Relaxed structures: Mn2CoGe

Films of Mn2CoGe with (110) faces were cut to different thicknesses. Each has the bulk's composition, and bare surfaces. The in-plane lattice was held at the bulk's, and all atoms relaxed.

The (110) surface of Mn2CoGe (F-43m), 4.0 Å film, spin-polarized, relaxed in PBEsol (VASP):
8
Lattice="5.6482 0 0 0 3.9939 0 0 0 14.9976" pbc="T T F"
Mn 4.364 0 6.089
Ge 1.321 0 6.213
Mn 2.687 1.997 6.622
Co 0.1 1.997 6.839
Co 2.924 0 8.158
Mn 5.511 0 8.376
Ge 4.145 1.997 8.784
Mn 1.54 1.997 8.909

The (110) surface of Mn2CoGe (F-43m), 6.0 Å film, spin-polarized, relaxed in PBEsol (VASP) (doubtful):
12
Lattice="5.6482 0 0 0 3.9939 0 0 0 16.9951" pbc="T T F"
Ge 1.372 0 6.339
Mn 2.791 1.997 6.356
Mn 4.321 0 6.543
Co 0.013 1.997 6.679
Mn 0.024 0 8.498
Co 2.795 0 8.498
Mn 1.47 1.997 8.498
Ge 4.136 1.997 8.498
Co 0.013 1.997 10.316
Mn 4.321 0 10.452
Mn 2.791 1.997 10.639
Ge 1.372 0 10.656

The (110) surface of Mn2CoGe (F-43m), 8.0 Å film, spin-polarized, relaxed in PBEsol (VASP) (doubtful):
16
Lattice="5.6482 0 0 0 3.9939 0 0 0 18.9927" pbc="T T F"
Ge 1.355 0 6.314
Mn 4.34 0 6.449
Mn 2.746 1.997 6.372
Co 0.059 1.997 6.669
Mn 0.018 0 8.48
Co 2.809 0 8.478
Ge 4.187 1.997 8.462
Mn 1.43 1.997 8.575
Mn 4.254 0 10.417
Ge 1.363 0 10.531
Mn 2.842 1.997 10.513
Co 5.634 1.997 10.514
Co 2.883 0 12.324
Mn 1.516 1.997 12.543
Mn 5.57 0 12.621
Ge 4.179 1.997 12.678
